Computed properties of Mn3Cu3ZnAl5 (P4mm)

The starting structure is that of Al2MnCu (P4/mmm), with 1/6 of the Al replaced by Zn in one ordered arrangement.

The geometry is from PBEsol (VASP, 500 eV cutoff) under symmetry constraints. Values from the machine-learned potential PET-OMat-S follow a separate relaxation.

Computing times, on virtual CPUs of a shared server
Method | k-points | One run
PBEsol (VASP) | 11×11×2 | 3 min on 8 CPUs
PET-OMat-S | n/a | under 1 s on 1 CPU
One run is the wall time to compute the 12-atom cell from scratch, at fixed geometry with those k-points, plus any analysis of its bands, orbitals and charges, which differs between methods.

The density of states is a broadened average over interpolated bands, and can be 20% or more from the value at the Fermi level itself. The formation energy's elemental references include antiferromagnetic fcc Mn. The spins were started parallel, and another order may lie lower.

The crystal is tetragonal (P4mm). Its primitive cell in fractional coordinates:
a, b, c = 2.775, 2.775, 19.801 Å; α, β, γ = 90°, 90°, 90°
Al 0 0 0.2484
Al 0 0 0.5827
Al 0 0 0.4172
Al 0 0 0.917
Al 0 0 0.7512
Mn 0.5 0.5 0.1668
Mn 0.5 0.5 0.5002
Mn 0.5 0.5 0.8335
Cu 0.5 0.5 0.0006
Cu 0.5 0.5 0.3329
Cu 0.5 0.5 0.667
Zn 0 0 0.0825

Property | PBEsol | PET-OMat-S
Formation energy (eV/atom) | −0.207 | −0.235
Spin moment per atom (μB) | 0.53 | n/a
Volume per atom (Å³) | 12.71 | 13.18
Bulk modulus (GPa) | n/a | 127
Density of states within 0.4 eV of E_F (states/eV per atom) | 0.45 | n/a

It has no band gap in PBEsol.

At 0 K, PET-OMat-S finds no imaginary vibration in a supercell of 48 atoms.